Relaxed structures: Co3Si

In Co3Si, one Co atom in 18 was replaced by Mn or Ni. All runs used one cell of 24 atoms, in which the atoms and the lattice relaxed.

Co3Si (P63/mmc), relaxed in PBEsol (our DFT code):
{"group": "P6_3/mmc", "cell": {"a": 4.89, "c": 3.903}, "sites": [["Co", "6h", 0.1665, 0.3329, 0.25], ["Si", "2d", "1/3", "2/3", 0.75]]}

Mn substituting for Co in Co3Si (P63/mmc), 1 in 18, spin-polarized, relaxed in PBEsol (our DFT code):
24
Lattice="4.9095 0 3.9123 -2.4564 4.2347 3.9144 -2.4564 -4.2347 3.9144" pbc="T T T"
Co -1.234 -0.736 2.942
Co 1.228 -0.728 2.933
Co 0 1.388 2.948
Co -1.226 -3.479 4.896
Si -2.508 -1.414 4.904
Mn -0.001 -1.357 4.892
Si 2.505 -1.414 4.88
Co -1.243 0.708 4.885
Co 1.24 0.708 4.899
Co 3.688 0.713 4.902
Co -2.457 2.849 4.887
Si -0.001 2.824 4.892
Co 2.453 -2.841 6.848
Co 1.231 -0.736 6.842
Si -2.459 1.383 6.803
Co -0.003 1.388 6.836
Si 2.453 1.413 6.848
Co 1.22 3.531 6.84
Si -0.001 -2.851 6.896
Co -3.679 -0.704 6.859
Co -1.231 -0.728 6.851
Co -0.002 -1.386 8.812
Co 1.218 0.713 8.795
Co -1.233 0.756 8.803

Mn substituting for Co in Co3Si (P63/mmc), 1 in 18, spin-polarized, relaxed in r2SCAN (VASP) (doubtful):
24
Lattice="4.9861 0 4.0637 -2.4942 4.2097 4.0651 -2.4942 -4.2097 4.0651" pbc="T T T"
Co 1.286 -0.763 3.019
Co -1.267 -0.744 3.022
Co 0 1.355 3.067
Co -1.238 -3.452 5.079
Si -2.548 -1.367 5.091
Si 2.546 -1.367 5.071
Mn -0.001 -1.323 5.081
Co -1.294 0.747 5.087
Co 1.292 0.747 5.075
Co 3.732 0.749 5.07
Co -2.492 2.827 5.073
Si -0.001 2.833 5.081
Si 0.005 -2.85 7.105
Co 2.492 -2.812 7.113
Co -1.288 -0.763 7.143
Co -3.732 -0.744 7.123
Co 1.265 -0.744 7.139
Si -2.501 1.359 7.122
Co -0.002 1.355 7.094
Si 2.492 1.372 7.113
Co 1.236 3.466 7.104
Co -1.258 0.757 9.148
Co -0.004 -1.383 9.154
Co 1.252 0.749 9.155

Ni substituting for Co in Co3Si (P63/mmc), 1 in 18, relaxed in PBEsol (our DFT code):
24
Lattice="4.906 0 3.9066 -2.453 4.2247 3.9066 -2.453 -4.2247 3.9066" pbc="T T T"
Co -1.225 -0.703 2.922
Co 1.232 -0.703 2.925
Co -0.001 1.404 2.934
Co -1.229 -3.519 4.882
Si -2.469 -1.405 4.883
Ni 0 -1.4 4.883
Si 2.469 -1.405 4.883
Co -1.228 0.704 4.882
Co 1.229 0.704 4.884
Co 3.684 0.706 4.883
Co -2.443 2.817 4.882
Si 0 2.82 4.883
Si 0 -2.82 6.839
Co 2.453 -2.821 6.837
Co -3.684 -0.708 6.835
Co -1.232 -0.703 6.842
Co 1.225 -0.703 6.844
Si -2.453 1.405 6.834
Co 0.001 1.404 6.832
Si 2.453 1.406 6.837
Co 1.231 3.517 6.838
Co -0.01 -1.407 8.791
Co -1.224 0.705 8.791
Co 1.222 0.706 8.79

Ni substituting for Co in Co3Si (P63/mmc), 1 in 18, relaxed in r2SCAN (VASP):
24
Lattice="4.9072 0 3.9126 -2.4536 4.2292 3.9126 -2.4536 -4.2292 3.9126" pbc="T T T"
Co -1.225 -0.701 2.93
Co 1.232 -0.702 2.931
Co 0 1.407 2.938
Co -1.229 -3.525 4.891
Si -2.472 -1.409 4.89
Ni 0 -1.406 4.891
Si 2.472 -1.409 4.892
Co -1.228 0.703 4.89
Co 1.228 0.703 4.892
Co 3.684 0.704 4.892
Co -2.443 2.82 4.889
Si 0 2.822 4.891
Co 2.454 -2.822 6.847
Co -3.686 -0.706 6.846
Si -2.455 1.406 6.841
Co 0 1.407 6.844
Si 2.454 1.409 6.847
Co 1.232 3.523 6.848
Si 0.002 -2.823 6.853
Co -1.231 -0.702 6.85
Co 1.225 -0.701 6.852
Co -0.011 -1.409 8.805
Co -1.224 0.704 8.803
Co 1.223 0.704 8.802

Ni substituting for Co in Co3Si (P63/mmc), 1 in 18, relaxed in HISS (our DFT code):
24
Lattice="4.8297 0 3.8895 -2.4216 4.1795 3.898 -2.4216 -4.1795 3.898" pbc="T T T"
Co -1.199 -0.667 2.883
Co 1.201 -0.68 2.895
Co 0.007 1.412 2.878
Co -1.206 -3.501 4.825
Co 3.616 0.688 4.823
Co -2.393 2.763 4.84
Si -2.443 -1.388 4.859
Ni -0.006 -1.427 4.869
Si 2.431 -1.388 4.879
Co -1.186 0.699 4.861
Co 1.175 0.699 4.877
Si -0.006 2.779 4.869
Si -0.024 -2.782 6.829
Co 2.409 -2.772 6.814
Co -3.641 -0.7 6.81
Co -1.212 -0.68 6.843
Si -2.409 1.398 6.806
Si 2.409 1.371 6.814
Co 1.208 3.48 6.826
Co 1.187 -0.667 6.855
Co -0.019 1.412 6.86
Co -0.04 -1.416 8.796
Co -1.227 0.679 8.81
Co 1.202 0.688 8.804
